Cu2MnSn (Ama2)

The starting structure is that of Cu3Sn (P6_3/mmc), with 1/3 of the Cu replaced by Mn in one ordered arrangement.

Method
The geometry is from PBEsol (VASP, 500 eV cutoff) under symmetry constraints. Values from the machine-learned potential PET-OMat-S follow a separate relaxation.

Computing times, on virtual CPUs of a shared server
Method | k-points | One run
PBEsol (VASP) | 8×7×7 | 2.6 min on 6 CPUs
PET-OMat-S | n/a | under 1 s on 1 CPU
One run is the wall time to compute the 8-atom cell from scratch, at fixed geometry with those k-points, plus any analysis of its bands, orbitals and charges, which differs between methods.

The density of states is a broadened average over interpolated bands, and can be 20% or more from the value at the Fermi level itself. The formation energy's elemental references include antiferromagnetic fcc Mn. Bulk Cu2MnSn was computed with parallel spins. At its relaxed geometry under PBEsol, one antiparallel start ends about 100 meV per magnetic atom lower, so the moment, gap and stability given are not the ground state's. The k-mesh alone can make changes of about 3% in the density of states, so its trend here is hardly resolved.

Structure
{"space_group": "Ama2 (No. 40)", "abc_angstrom": [4.263, 9.456, 5.541], "angles": [90, 90, 90], "sites": [["Mn", "4b", 0.25, 0.0776, 0.7587], ["Cu", "4b", 0.25, 0.0758, 0.2313], ["Cu", "4b", 0.75, 0.159, 0.0055], ["Sn", "4b", 0.25, 0.3329, 0.0045]]}

Stability
At 0 K, PET-OMat-S finds no imaginary vibration in a supercell of 64 atoms. In PBEsol it is unstable against its elements.

Properties
Property | PBEsol | PET-OMat-S
Formation energy (eV/atom) | 0.092 | 0.078
Spin moment per atom (μB) | 0.66 | n/a
Volume per atom (Å³) | 13.96 | 14.88
Bulk modulus (GPa) | n/a | 83
Density of states at E_F (states/eV per atom) | 0.69 | n/a

It has no band gap in PBEsol, and the states at the Fermi level are mainly Mn d.